MgLa2PtO6 (P21/c)

The starting structure is a calculated one from the Open Quantum Materials Database.

How was it computed?
The geometry is from HSE06 (our DFT code, 420 eV cutoff) under symmetry constraints. Values from r2SCAN (our DFT code) and the machine-learned potential MACE-MPA-0 follow a separate relaxation.

Computing times, on virtual CPUs of a shared AMD EPYC server
Method | k-points | One run
HSE06 (our DFT code) | 5×4×3 | 80 s on 4 CPUs
HSE06 (VASP) | 3×3×2 | not given
r2SCAN (our DFT code) | 5×4×3 | 77 s on 1 CPU
r2SCAN+D3(BJ)-ATM (our DFT code) | 5×4×3 | 82 s on 2 CPUs
MACE-MPA-0 | n/a | under 1 s on 1 CPU
One run is the wall time to compute the 20-atom cell from scratch, at fixed geometry with those k-points, plus any analysis of its bands, orbitals and charges, which differs between methods. Semilocal runs correct the energies, forces and stresses of HSE06 (VASP) for a coarse k-mesh, and a single run's time leaves them out.

Spin-orbit coupling is left out of the properties listed below, though the crystal holds Pt.

Where are the atoms?
{"space_group": "P21/c (No. 14)", "abc_angstrom": [5.56, 5.652, 9.653], "angles": [90, 125.14, 90], "sites": [["O", "4e", 0.1686, 0.0219, 0.2532], ["O", "4e", 0.2575, 0.7063, 0.0453], ["O", "4e", 0.3415, 0.2131, 0.0458], ["Mg", "2a", 0, 0, 0], ["La", "4e", 0.2603, 0.4546, 0.2498], ["Pt", "2d", 0.5, 0, 0.5]]}

La has 8 O at 2.40 to 2.79 Å; Mg has 6 O at 2.06 to 2.07 Å; Pt has 6 O at 2.01 Å.

What does the calculation predict?
Property | Method and value
Band gap (eV) | HSE06 gives 3.97, r2SCAN gives 2.60
Formation energy (eV/atom) | HSE06 gives −2.593, r2SCAN gives −2.754, MACE-MPA-0 gives −2.648
Volume per atom (Å³) | HSE06 gives 12.40, r2SCAN gives 12.48, MACE-MPA-0 gives 12.87
Bulk modulus (GPa) | MACE-MPA-0 gives 140
Harmonic-mean hole mass (m_e) | r2SCAN gives 2.05
Shear modulus (GPa) | MACE-MPA-0 gives 60

In HSE06 the gap is direct.

What is known of its stability?
At 0 K, PBEsol in our DFT code finds no imaginary vibration at the zone centre.